Crystal record: Mg2CuZn4O7 (R3m)

This crystal was derived from Mg2CdZn4O7 (R3m; itself made from ZnO by substitution) by replacing Cd by Cu.

Method
The geometry is from r2SCAN (our DFT code, 500 eV cutoff) under symmetry constraints. Values from PBEsol (our DFT code) follow a separate relaxation.

Computing times, on virtual CPUs of a shared AMD EPYC server
Method | k-points | One run
r2SCAN (our DFT code) | 10×10×10 | 2.7 min on 4 CPUs
r2SCAN (VASP) | 10×10×10 | not given
PBEsol (our DFT code) | 10×10×10 | 2.4 min on 2 CPUs
PBEsol+DMFT (w2dynamics) | 12×12×12 | not given
One run is the wall time to compute the 14-atom cell from scratch, at fixed geometry with those k-points, plus any analysis of its bands, orbitals and charges, which differs between methods. DMFT's k-points and times are for primitive cells, which can have fewer atoms, and one run covers its bands and all the iterations of its loop.

r2SCAN tends to overstate a metal's moments. r2SCAN often misses the gap of magnetic compounds like this one. Bulk Mg2CuZn4O7 was computed with parallel spins. At its relaxed geometry under PBEsol, the lower of two antiparallel starts ends within 15 meV per magnetic atom, so the true order is left open. That test may not hold for r2SCAN, which finds much larger moments.

Structure
data_Mg2CuZn4O7
_symmetry_space_group_name_H-M 'R3m'
_symmetry_Int_Tables_number 160
_cell_length_a 3.209
_cell_length_b 3.209
_cell_length_c 55.356
_cell_angle_alpha 90
_cell_angle_beta 90
_cell_angle_gamma 120
loop_
_atom_site_label
_atom_site_fract_x
_atom_site_fract_y
_atom_site_fract_z
O1 0 0 0.6787
O2 0 0 0.3929
O3 0 0 0.1071
O4 0 0 0.8216
O5 0 0 0.5358
O6 0 0 0.2494
O7 0 0 0.9645
Mg1 0 0 0.8573
Mg2 0 0 0.5716
Zn1 0 0 0.0001
Zn2 0 0 0.7143
Zn3 0 0 0.4286
Zn4 0 0 0.1428
Cu1 0 0 0.2852

Stability
At 0 K, the machine-learned potential MACE-MPA-0 finds no imaginary vibration in a supercell of 56 atoms.

Properties
Property | r2SCAN | PBEsol
Formation energy (eV/atom) | −1.799 | −1.632
Spin moment per atom (μB) | 0.07 | 0.04
Volume per atom (Å³) | 11.75 | 11.72

It has no band gap in r2SCAN, and the states at the Fermi level are mainly Cu d and O p. The hybrid HSE06 in our DFT code has no result, as its electronic state failed the program's own checks. Dynamical mean-field theory (PBEsol+DMFT in w2dynamics; U = 9.4 eV and J = 0.98 eV on Cu d; a static U of 8 eV on O p) describes the paramagnet at 600 K. Such results depend on U and J, and a gap is typically 0.6 eV off. The paramagnet is an insulator, whose states are 7% Cu d just below the gap and 12% just above. It has a gap of about 2.9 eV and unscreened d moments of up to 0.9 μB.